Zr2Co2Cu (P4/mbm)

The starting structure is a calculated one from the Alexandria database (agm002969533).

The geometry is from r2SCAN (our DFT code, 500 eV cutoff) under symmetry constraints. Single-point runs followed with the hybrid HSE06 (our DFT code). Values from PBEsol (our DFT code) and the machine-learned potential PET-OMat-S follow a separate relaxation.

Computing times, on virtual CPUs of a shared AMD EPYC server
Method | k-points | One run
r2SCAN (our DFT code) | 5×5×9 | 52 s on 1 CPU
r2SCAN (VASP) | 5×5×9 | not given
PBEsol (our DFT code) | 5×5×9 | 34 s on 1 CPU
r2SCAN+rVV10 (our DFT code) | 5×5×9 | 38 s on 1 CPU
HSE06 (our DFT code) | 5×5×9 | 1.9 min on 8 CPUs
HSE12s (our DFT code) | 5×5×9 | 49 s on 8 CPUs
PET-OMat-S | n/a | under 1 s on 1 CPU
One run is the wall time to compute the 10-atom cell from scratch, at fixed geometry with those k-points, plus any analysis of its bands, orbitals and charges, which differs between methods.

The properties listed below are for a state with no moment on Co. HSE06 tends to make a metal's bands too wide and its moments too large, so a GGA is often nearer to measurement. The density of states is a broadened average over interpolated bands, and can be 20% or more from the value at the Fermi level itself.

Property | Method and value
Formation energy (eV/atom) | r2SCAN gives −0.111, PBEsol gives −0.240, PET-OMat-S gives −0.245
Volume per atom (Å³) | r2SCAN gives 15.34, PBEsol gives 14.96, PET-OMat-S gives 15.54
Bulk modulus (GPa) | PBEsol gives 158, PET-OMat-S gives 139
Density of states at E_F (states/eV per atom) | r2SCAN gives 0.97, HSE06 gives 0.71, PBEsol gives 1.02

It has no band gap in r2SCAN, and the states at the Fermi level are mainly Co d and Zr d. It has none in HSE06 or HSE12s either. The force field EAM has no result, as it relaxes the parent to another structure.

At 0 K, PBEsol finds no imaginary vibration at the zone centre, though PET-OMat-S finds it unstable, with imaginary vibration in a supercell of 20 atoms (down to 26i cm⁻¹).

Tetragonal, P4/mbm (No. 127), with a = 6.810 Å, c = 3.307 Å
Co 4h (0.133, 0.367, 1/2)
Cu 2b (0, 0, 1/2)
Zr 4g (0.330, 0.170, 0)